Relaxed structures: TaNbCo3Ga

A uniaxial stress strained TaNbCo3Ga along [0001]. Positive strain is tensile. The atoms and the rest of the lattice relaxed, so that the only stress is the imposed one.

TaNbCo3Ga (P-6m2), -0.8% uniaxial strain along [0001], relaxed in PBE (GPAW):
{"group": "P-6m2", "cell": {"a": 4.918, "c": 7.61}, "sites": [["Co", "3j", 0.1733, 0.3467, 0], ["Co", "3k", 0.3456, 0.1728, 0.5], ["Ga", "2g", 0, 0, 0.2495], ["Nb", "2i", "2/3", "1/3", 0.1884], ["Ta", "2h", "1/3", "2/3", 0.3101]]}

TaNbCo3Ga (P-6m2), -1.6% uniaxial strain along [0001], relaxed in PBE (GPAW):
{"group": "P-6m2", "cell": {"a": 4.931, "c": 7.549}, "sites": [["Co", "3j", 0.1737, 0.3473, 0], ["Co", "3k", 0.3464, 0.1732, 0.5], ["Ga", "2g", 0, 0, 0.2496], ["Nb", "2i", "2/3", "1/3", 0.1883], ["Ta", "2h", "1/3", "2/3", 0.31]]}

TaNbCo3Ga (P-6m2), -2.4% uniaxial strain along [0001], relaxed in PBE (GPAW):
{"group": "P-6m2", "cell": {"a": 4.944, "c": 7.488}, "sites": [["Co", "3j", 0.174, 0.348, 0], ["Co", "3k", 0.3472, 0.1736, 0.5], ["Ga", "2g", 0, 0, 0.2496], ["Nb", "2i", "2/3", "1/3", 0.1882], ["Ta", "2h", "1/3", "2/3", 0.3098]]}

TaNbCo3Ga (P-6m2), -2.4% uniaxial strain along [0001], other dimensions held, relaxed in PBE (GPAW):
{"group": "P-6m2", "cell": {"a": 4.906, "c": 7.488}, "sites": [["Co", "3j", 0.1736, 0.3472, 0], ["Co", "3k", 0.3465, 0.1733, 0.5], ["Ga", "2g", 0, 0, 0.2497], ["Nb", "2i", "2/3", "1/3", 0.1877], ["Ta", "2h", "1/3", "2/3", 0.3104]]}
